Relaxed structures: C2H7NS

Hydrostatic pressure was applied to C2H7NS. The atoms and the lattice relaxed at each pressure.

C2H7NS (Cc), relaxed in HSE06+D3 (VASP) (doubtful: two programs disagree under rVV10):
{"group": "Cc", "cell": {"a": 5.168, "b": 9.256, "c": 8.779, "beta": 100.48}, "sites": [["C", "4a", 0.0752, 0.0009, 0.4892], ["C", "4a", 0.306, 0.4899, 0.3869], ["H", "4a", 0.0514, 0.3726, 0.7347], ["H", "4a", 0.0745, 0.0889, 0.5721], ["H", "4a", 0.1553, 0.4633, 0.4548], ["H", "4a", 0.2185, 0.0309, 0.4173], ["H", "4a", 0.2252, 0.2919, 0.8927], ["H", "4a", 0.3018, 0.4059, 0.2993], ["H", "4a", 0.3763, 0.3424, 0.7412], ["N", "4a", 0.2357, 0.3706, 0.8079], ["S", "4a", 0.1702, 0.1663, 0.0902]]}

C2H7NS (Cc), relaxed in rVV10 (VASP) (doubtful: two programs disagree under rVV10):
{"group": "Cc", "cell": {"a": 5.184, "b": 9.103, "c": 8.865, "beta": 99.66}, "sites": [["C", "4a", 0.0752, 0.0016, 0.9882], ["C", "4a", 0.3069, 0.4834, 0.3874], ["H", "4a", 0.0501, 0.3761, 0.735], ["H", "4a", 0.0708, 0.0897, 0.5688], ["H", "4a", 0.1551, 0.4561, 0.4557], ["H", "4a", 0.2202, 0.0278, 0.4159], ["H", "4a", 0.222, 0.2935, 0.8929], ["H", "4a", 0.3059, 0.3972, 0.3006], ["H", "4a", 0.3766, 0.3435, 0.7406], ["N", "4a", 0.2341, 0.3735, 0.8075], ["S", "4a", 0.1731, 0.172, 0.0936]]}

C2H7NS (Cc), relaxed in r2SCAN+D3(BJ) (our DFT code) (doubtful: two programs disagree under rVV10):
{"group": "Cc", "cell": {"a": 5.174, "b": 9.175, "c": 8.775, "beta": 99.82}, "sites": [["C", "4a", 0.0747, 0.0015, 0.4883], ["C", "4a", 0.3065, 0.4877, 0.3878], ["H", "4a", 0.0514, 0.3745, 0.735], ["H", "4a", 0.0716, 0.0908, 0.5704], ["H", "4a", 0.1563, 0.4613, 0.4571], ["H", "4a", 0.2174, 0.0315, 0.4153], ["H", "4a", 0.2237, 0.292, 0.8924], ["H", "4a", 0.3043, 0.4024, 0.301], ["H", "4a", 0.3765, 0.3435, 0.74], ["N", "4a", 0.235, 0.3717, 0.8075], ["S", "4a", 0.1726, 0.1673, 0.0913]]}

C2H7NS (Cc), at 1.5 GPa, relaxed in HSE06+D3 (VASP) (doubtful: two programs disagree under rVV10):
{"group": "Cc", "cell": {"a": 5.085, "b": 8.762, "c": 8.739, "beta": 99.19}, "sites": [["C", "4a", 0.1938, 0.0184, 0.1116], ["C", "4a", 0.4223, 0.4986, 0.5129], ["H", "4a", 0.1235, 0.1577, 0.7601], ["H", "4a", 0.1954, 0.1089, 0.1974], ["H", "4a", 0.2771, 0.4731, 0.0881], ["H", "4a", 0.2805, 0.2087, 0.6064], ["H", "4a", 0.3453, 0.0461, 0.0405], ["H", "4a", 0.4252, 0.4045, 0.9345], ["H", "4a", 0.4529, 0.1239, 0.7649], ["N", "4a", 0.2678, 0.1267, 0.6926], ["S", "4a", 0.3259, 0.3271, 0.4048]]}

C2H7NS (Cc), at 1.5 GPa, relaxed in rVV10 (VASP) (doubtful: two programs disagree under rVV10):
{"group": "Cc", "cell": {"a": 5.087, "b": 8.524, "c": 8.882, "beta": 97.51}, "sites": [["C", "4a", 0.1932, 0.0259, 0.1079], ["C", "4a", 0.4197, 0.4969, 0.5173], ["H", "4a", 0.1255, 0.1547, 0.7609], ["H", "4a", 0.1951, 0.1221, 0.1901], ["H", "4a", 0.2752, 0.4799, 0.0965], ["H", "4a", 0.2877, 0.208, 0.6074], ["H", "4a", 0.3433, 0.0517, 0.0329], ["H", "4a", 0.4216, 0.3987, 0.9448], ["H", "4a", 0.456, 0.1166, 0.7622], ["N", "4a", 0.2719, 0.1223, 0.692], ["S", "4a", 0.3209, 0.3237, 0.4018]]}

C2H7NS (Cc), at 1.5 GPa, relaxed in r2SCAN+D3(BJ) (our DFT code) (doubtful: two programs disagree under rVV10):
{"group": "Cc", "cell": {"a": 5.073, "b": 8.581, "c": 8.788, "beta": 97.76}, "sites": [["C", "4a", 0.1933, 0.0226, 0.1086], ["C", "4a", 0.421, 0.4992, 0.5163], ["H", "4a", 0.1247, 0.1549, 0.7612], ["H", "4a", 0.1942, 0.1173, 0.1913], ["H", "4a", 0.2773, 0.4757, 0.0951], ["H", "4a", 0.2854, 0.2085, 0.6071], ["H", "4a", 0.343, 0.0488, 0.0339], ["H", "4a", 0.424, 0.3992, 0.9419], ["H", "4a", 0.4544, 0.1185, 0.7626], ["N", "4a", 0.2706, 0.1238, 0.6922], ["S", "4a", 0.3221, 0.3266, 0.4036]]}

C2H7NS (Cc), at 3 GPa, relaxed in HSE06+D3 (VASP) (doubtful: two programs disagree under rVV10):
{"group": "Cc", "cell": {"a": 5.016, "b": 8.25, "c": 8.775, "beta": 97.45}, "sites": [["C", "4a", 0.1944, 0.0255, 0.1068], ["C", "4a", 0.418, 0.498, 0.5181], ["H", "4a", 0.1251, 0.1563, 0.7614], ["H", "4a", 0.1991, 0.1262, 0.1875], ["H", "4a", 0.2747, 0.4806, 0.0996], ["H", "4a", 0.2875, 0.2118, 0.6076], ["H", "4a", 0.3433, 0.0502, 0.0296], ["H", "4a", 0.4171, 0.3929, 0.9478], ["H", "4a", 0.4574, 0.1181, 0.7624], ["N", "4a", 0.2724, 0.124, 0.6922], ["S", "4a", 0.3209, 0.3243, 0.4007]]}

C2H7NS (Cc), at 3 GPa, relaxed in rVV10 (VASP) (doubtful: two programs disagree under rVV10):
{"group": "Cc", "cell": {"a": 4.963, "b": 8.11, "c": 8.929, "beta": 95.54}, "sites": [["C", "4a", 0.1971, 0.0377, 0.101], ["C", "4a", 0.411, 0.4868, 0.5262], ["H", "4a", 0.1266, 0.1464, 0.7607], ["H", "4a", 0.2118, 0.1446, 0.1763], ["H", "4a", 0.2708, 0.4945, 0.6141], ["H", "4a", 0.2955, 0.2045, 0.6076], ["H", "4a", 0.3422, 0.0547, 0.017], ["H", "4a", 0.3973, 0.3954, 0.9653], ["H", "4a", 0.4636, 0.1057, 0.7578], ["N", "4a", 0.278, 0.1131, 0.6899], ["S", "4a", 0.3161, 0.3163, 0.3981]]}

C2H7NS (Cc), at 3 GPa, relaxed in r2SCAN+D3(BJ) (our DFT code) (doubtful: two programs disagree under rVV10):
{"group": "Cc", "cell": {"a": 4.957, "b": 8.063, "c": 8.883, "beta": 95.98}, "sites": [["C", "4a", 0.1976, 0.0332, 0.101], ["C", "4a", 0.4121, 0.4907, 0.5258], ["H", "4a", 0.126, 0.1485, 0.7609], ["H", "4a", 0.2132, 0.1406, 0.1756], ["H", "4a", 0.2735, 0.4987, 0.6135], ["H", "4a", 0.2921, 0.2087, 0.6081], ["H", "4a", 0.3409, 0.0491, 0.017], ["H", "4a", 0.3982, 0.3918, 0.9647], ["H", "4a", 0.462, 0.11, 0.7581], ["N", "4a", 0.2765, 0.1171, 0.6901], ["S", "4a", 0.3178, 0.3198, 0.399]]}

C2H7NS (Cc), at 4.5 GPa, relaxed in HSE06+D3 (VASP) (doubtful: two programs disagree under rVV10):
{"group": "Cc", "cell": {"a": 4.936, "b": 7.837, "c": 8.843, "beta": 96.08}, "sites": [["C", "4a", 0.1966, 0.0333, 0.1016], ["C", "4a", 0.4127, 0.4936, 0.5238], ["H", "4a", 0.1255, 0.1517, 0.7621], ["H", "4a", 0.2089, 0.1441, 0.1761], ["H", "4a", 0.272, 0.4955, 0.1107], ["H", "4a", 0.2927, 0.2136, 0.61], ["H", "4a", 0.3425, 0.0511, 0.0186], ["H", "4a", 0.4035, 0.3856, 0.9624], ["H", "4a", 0.4621, 0.1113, 0.7599], ["N", "4a", 0.2764, 0.1194, 0.6914], ["S", "4a", 0.3172, 0.3201, 0.3974]]}

C2H7NS (Cc), at 4.5 GPa, relaxed in rVV10 (VASP) (doubtful: two programs disagree under rVV10):
{"group": "Cc", "cell": {"a": 4.887, "b": 7.791, "c": 8.955, "beta": 94.37}, "sites": [["C", "4a", 0.1982, 0.046, 0.0972], ["C", "4a", 0.4068, 0.482, 0.5295], ["H", "4a", 0.1263, 0.1409, 0.7618], ["H", "4a", 0.2161, 0.1609, 0.1675], ["H", "4a", 0.2671, 0.4831, 0.6202], ["H", "4a", 0.3018, 0.2034, 0.6106], ["H", "4a", 0.3422, 0.0583, 0.0098], ["H", "4a", 0.3901, 0.3922, 0.9745], ["H", "4a", 0.4676, 0.0967, 0.757], ["N", "4a", 0.2814, 0.1065, 0.69], ["S", "4a", 0.3124, 0.312, 0.3956]]}

C2H7NS (Cc), at 4.5 GPa, relaxed in r2SCAN+D3(BJ) (our DFT code) (doubtful: two programs disagree under rVV10):
{"group": "Cc", "cell": {"a": 4.868, "b": 7.737, "c": 8.915, "beta": 94.59}, "sites": [["C", "4a", 0.1989, 0.0439, 0.0969], ["C", "4a", 0.4075, 0.4836, 0.5297], ["H", "4a", 0.1254, 0.1408, 0.7618], ["H", "4a", 0.2181, 0.1596, 0.1662], ["H", "4a", 0.2693, 0.4843, 0.6204], ["H", "4a", 0.2988, 0.2053, 0.6111], ["H", "4a", 0.3414, 0.0548, 0.0092], ["H", "4a", 0.3901, 0.3903, 0.9752], ["H", "4a", 0.4666, 0.099, 0.7569], ["N", "4a", 0.2804, 0.108, 0.69], ["S", "4a", 0.3135, 0.314, 0.3962]]}
